Relaxed structures: BiSbI6

Biaxial strain was applied to a sheet of BiSbI6 in its plane. Positive strain is tensile. Only the atoms relaxed in the strained cells.

A sheet of BiSbI6, relaxed in PBEsol (GPAW):
8
Lattice="7.5037 0 0 -3.7518 6.4984 0 0 0 16.5789" pbc="T T F"
I 2.499 0.086 6.503
I 6.18 2.121 6.503
I 2.577 4.291 6.503
Bi 0 0 8.289
Sb 3.752 2.166 8.289
I 5.005 0.086 10.075
I 1.324 2.121 10.075
I 4.926 4.291 10.075

A sheet of BiSbI6, relaxed in LDA (SIESTA):
8
Lattice="7.3549 0 0 -3.6775 6.3696 0 0 0 16.5789" pbc="T T F"
I 2.489 0.009 6.497
I 6.102 2.151 6.497
I 2.441 4.209 6.497
Bi 0 0 8.289
Sb 3.677 2.123 8.289
I 4.866 0.009 10.082
I 1.253 2.151 10.082
I 4.914 4.209 10.082

A sheet of BiSbI6, -0.8% biaxial strain in its plane, relaxed in PBEsol (GPAW):
8
Lattice="7.4478 0 0 -3.7239 6.45 0 0 0 16.5789" pbc="T T F"
I 2.49 0.069 6.495
I 6.143 2.121 6.495
I 2.539 4.259 6.495
Bi 0 0 8.289
Sb 3.724 2.15 8.289
I 4.958 0.069 10.084
I 1.305 2.121 10.084
I 4.909 4.259 10.084

A sheet of BiSbI6, +0.8% biaxial strain in its plane, relaxed in PBEsol (GPAW):
8
Lattice="7.5679 0 0 -3.784 6.554 0 0 0 16.5789" pbc="T T F"
I 2.507 0.109 6.51
I 6.22 2.116 6.51
I 2.625 4.329 6.51
Bi 0 0 8.289
Sb 3.784 2.185 8.289
I 5.061 0.109 10.069
I 1.348 2.116 10.069
I 4.943 4.329 10.069

A sheet of BiSbI6, +1.6% biaxial strain in its plane, relaxed in PBEsol (GPAW):
8
Lattice="7.628 0 0 -3.814 6.606 0 0 0 16.5789" pbc="T T F"
I 2.514 0.131 6.517
I 6.258 2.112 6.517
I 2.67 4.363 6.517
Bi 0 0 8.289
Sb 3.814 2.202 8.289
I 5.114 0.131 10.062
I 1.37 2.112 10.062
I 4.958 4.363 10.062

A sheet of BiSbI6, +1.6% biaxial strain in its plane, relaxed in r2SCAN (GPAW):
8
Lattice="7.7643 0 0 -3.8821 6.7241 0 0 0 16.5789" pbc="T T F"
I 2.547 0.148 6.513
I 6.363 2.132 6.513
I 2.737 4.445 6.513
Bi 0 0 8.289
Sb 3.882 2.241 8.289
I 5.217 0.148 10.066
I 1.401 2.132 10.066
I 5.028 4.445 10.066

A sheet of BiSbI6, +1.6% biaxial strain in its plane, relaxed in LDA (SIESTA):
8
Lattice="7.4733 0 0 -3.7366 6.472 0 0 0 16.5789" pbc="T T F"
I 2.51 0.041 6.517
I 6.182 2.153 6.517
I 2.517 4.278 6.517
Bi 0 0 8.289
Sb 3.737 2.157 8.289
I 4.963 0.041 10.062
I 1.291 2.153 10.062
I 4.956 4.278 10.062
